Relaxed structures: TaPd

In TaPd, every Pd atom was replaced by Rh or Pt. Each began in the structure of TaPd, and the atoms and the lattice relaxed within its symmetry.

TaPd (P4/nmm), relaxed in LDA (Quantum ESPRESSO):
{"group": "P4/nmm", "origin": 2, "cell": {"a": 3.26, "c": 5.934}, "sites": [["Pd", "2c", 0.25, 0.25, 0.3701], ["Ta", "2c", 0.25, 0.25, 0.8555]]}

TaRh (P4/nmm), relaxed in MS-PBEl (VASP):
{"group": "P4/nmm", "origin": 2, "cell": {"a": 3.262, "c": 5.974}, "sites": [["Rh", "2c", 0.25, 0.25, 0.3575], ["Ta", "2c", 0.25, 0.25, 0.849]]}

TaPt (P4/nmm), relaxed in LDA (Quantum ESPRESSO):
{"group": "P4/nmm", "origin": 2, "cell": {"a": 3.315, "c": 5.859}, "sites": [["Pt", "2c", 0.25, 0.25, 0.3652], ["Ta", "2c", 0.25, 0.25, 0.8521]]}

TaPt (P4/nmm), relaxed in MS-PBEl (VASP):
{"group": "P4/nmm", "origin": 2, "cell": {"a": 3.337, "c": 5.908}, "sites": [["Pt", "2c", 0.25, 0.25, 0.366], ["Ta", "2c", 0.25, 0.25, 0.8511]]}

TaPt (P4/nmm), relaxed in LAK (VASP):
{"group": "P4/nmm", "origin": 2, "cell": {"a": 3.375, "c": 6.077}, "sites": [["Pt", "2c", 0.25, 0.25, 0.3609], ["Ta", "2c", 0.25, 0.25, 0.8501]]}
